Crystal record: CaRu2ZrO6 (R32)

This crystal was modelled from SrAl2HfO6 (R32; itself made from LaAlO3 by substitution) by replacing Sr by Ca, then replacing Al by Ru, then replacing Hf by Zr.

Method
We optimised the atoms and lattice with plane-wave PBE in VASP, keeping the symmetry. For comparison we relaxed it with the machine-learned potential MACE-MPA-0.

Computing times, on virtual CPUs of a shared server
Method | k-points | One run
PBE (VASP) | 7×7×7 | 3.3 min on 2 CPUs
MACE-MPA-0 | n/a | under 1 s on 1 CPU
One run is the wall time to compute the 10-atom cell from scratch, at fixed geometry with those k-points, plus any analysis of its bands, orbitals and charges, which differs between methods.

A machine-learned potential finds that this structure, once disturbed, distorts and gains at least 64 meV per atom. The density of states is a broadened average over interpolated bands, and can be 20% or more from the value at the Fermi level itself. PBE often misses the gap of magnetic compounds like this one. Bulk CaRu2ZrO6 was computed with parallel spins. At its relaxed geometry under PBE, one antiparallel start ends about 30 meV per magnetic atom higher, and no other order was tried.

Structure
{"space_group": "R32 (No. 155, hexagonal axes)", "abc_angstrom": [5.656, 5.656, 12.261], "angles": [90, 90, 120], "sites": [["O", "9d", 0, 0.3645, 0], ["O", "9e", 0, 0.6079, 0.5], ["Ru", "6c", 0, 0, 0.2476], ["Ca", "3b", 0, 0, 0.5], ["Zr", "3a", 0, 0, 0]]}

Stability
At 0 K, MACE-MPA-0 finds it unstable, with imaginary vibration at the zone centre (down to 209i cm⁻¹).

Properties
Property | PBE | MACE-MPA-0
Formation energy (eV/atom) | −1.875 | −1.986
Spin moment per atom (μB) | 0.20 | n/a
Volume per atom (Å³) | 11.32 | 11.28
Density of states at E_F (states/eV per atom) | 0.52 | n/a

It has no band gap in PBE, and the states at the Fermi level are mainly Ru d.